Relaxed structures: ScTiIrCo

One point defect at a time was put into ScTiIrCo: Ir vacancy; Sc-on-Ir antisite. The perfect cell has 32 atoms. Its lattice was held, and the atoms relaxed.

ScTiIrCo (F-43m), spin-polarized, relaxed in PBEsol (VASP):
{"group": "F-43m", "cell": {"a": 6.166}, "sites": [["Co", "4d", 0.25, 0.25, 0.75], ["Ir", "4c", 0.25, 0.25, 0.25], ["Sc", "4a", 0, 0, 0], ["Ti", "4b", 0, 0, 0.5]]}

ScTiIrCo (F-43m), spin-polarized, relaxed in LDA (our DFT code) (doubtful):
{"group": "F-43m", "cell": {"a": 6.097}, "sites": [["Co", "4d", 0.25, 0.25, 0.75], ["Ir", "4c", 0.25, 0.25, 0.25], ["Sc", "4a", 0, 0, 0], ["Ti", "4b", 0, 0, 0.5]]}

ScTiIrCo (F-43m), spin-polarized, relaxed in r2SCAN (our DFT code):
{"group": "F-43m", "cell": {"a": 6.241}, "sites": [["Co", "4d", 0.25, 0.25, 0.75], ["Ir", "4c", 0.25, 0.25, 0.25], ["Sc", "4a", 0, 0, 0], ["Ti", "4b", 0, 0, 0.5]]}

A neutral Ir vacancy in ScTiIrCo (F-43m), 32-atom cell, spin-polarized, relaxed in PBEsol (VASP):
{"group": "F-43m", "cell": {"a": 12.332}, "sites": [["Co", "4c", 0.25, 0.25, 0.25], ["Co", "4d", 0.25, 0.25, 0.75], ["Co", "24f", 0, 0, 0.2541], ["Ir", "4b", 0, 0, 0.5], ["Ir", "24g", 0.0019, 0.25, 0.25], ["Sc", "16e", 0.1156, 0.1156, 0.1156], ["Sc", "16e", 0.1245, 0.1245, 0.6245], ["Ti", "16e", 0.1267, 0.1267, 0.8733], ["Ti", "16e", 0.127, 0.127, 0.373]]}

A neutral Ir vacancy in ScTiIrCo (F-43m), 32-atom cell, spin-polarized, relaxed in LDA (our DFT code) (doubtful):
{"group": "F-43m", "cell": {"a": 12.195}, "sites": [["Co", "4c", 0.25, 0.25, 0.25], ["Co", "4d", 0.25, 0.25, 0.75], ["Co", "24f", 0, 0, 0.2541], ["Ir", "4b", 0, 0, 0.5], ["Ir", "24g", 0.0021, 0.25, 0.25], ["Sc", "16e", 0.1154, 0.1154, 0.1154], ["Sc", "16e", 0.1245, 0.1245, 0.6245], ["Ti", "16e", 0.1266, 0.1266, 0.8734], ["Ti", "16e", 0.1271, 0.1271, 0.3729]]}

A neutral Ir vacancy in ScTiIrCo (F-43m), 32-atom cell, spin-polarized, relaxed in r2SCAN (our DFT code):
{"group": "F-43m", "cell": {"a": 12.482}, "sites": [["Co", "4c", 0.25, 0.25, 0.25], ["Co", "4d", 0.25, 0.25, 0.75], ["Co", "24f", 0, 0, 0.2539], ["Ir", "4b", 0, 0, 0.5], ["Ir", "24g", 0.0014, 0.25, 0.25], ["Sc", "16e", 0.1164, 0.1164, 0.1164], ["Sc", "16e", 0.1246, 0.1246, 0.6246], ["Ti", "16e", 0.126, 0.126, 0.874], ["Ti", "16e", 0.1271, 0.1271, 0.3729]]}

A neutral Sc-on-Ir antisite in ScTiIrCo (F-43m), 32-atom cell, spin-polarized, relaxed in PBEsol (VASP):
{"group": "F-43m", "cell": {"a": 12.332}, "sites": [["Co", "4c", 0.25, 0.25, 0.25], ["Co", "4d", 0.25, 0.25, 0.75], ["Co", "24f", 0, 0, 0.2494], ["Ir", "4b", 0, 0, 0.5], ["Ir", "24g", 0.0002, 0.25, 0.25], ["Sc", "4a", 0, 0, 0], ["Sc", "16e", 0.124, 0.124, 0.624], ["Sc", "16e", 0.1275, 0.1275, 0.1275], ["Ti", "16e", 0.1241, 0.1241, 0.3759], ["Ti", "16e", 0.1298, 0.1298, 0.8702]]}

A neutral Sc-on-Ir antisite in ScTiIrCo (F-43m), 32-atom cell, spin-polarized, relaxed in LDA (our DFT code) (doubtful):
{"group": "F-43m", "cell": {"a": 12.195}, "sites": [["Co", "4c", 0.25, 0.25, 0.25], ["Co", "4d", 0.25, 0.25, 0.75], ["Co", "24f", 0, 0, 0.2508], ["Ir", "4b", 0, 0, 0.5], ["Ir", "24g", 0.0002, 0.25, 0.25], ["Sc", "4a", 0, 0, 0], ["Sc", "16e", 0.1241, 0.1241, 0.6241], ["Sc", "16e", 0.1271, 0.1271, 0.1271], ["Ti", "16e", 0.1242, 0.1242, 0.3758], ["Ti", "16e", 0.1295, 0.1295, 0.8705]]}

A neutral Sc-on-Ir antisite in ScTiIrCo (F-43m), 32-atom cell, spin-polarized, relaxed in r2SCAN (our DFT code) (doubtful):
{"group": "F-43m", "cell": {"a": 12.482}, "sites": [["Co", "4c", 0.25, 0.25, 0.25], ["Co", "4d", 0.25, 0.25, 0.75], ["Co", "24f", 0, 0, 0.247], ["Ir", "4b", 0, 0, 0.5], ["Ir", "24g", 0, 0.25, 0.25], ["Sc", "4a", 0, 0, 0], ["Sc", "16e", 0.1237, 0.1237, 0.6237], ["Sc", "16e", 0.1274, 0.1274, 0.1274], ["Ti", "16e", 0.1241, 0.1241, 0.3759], ["Ti", "16e", 0.1302, 0.1302, 0.8698]]}
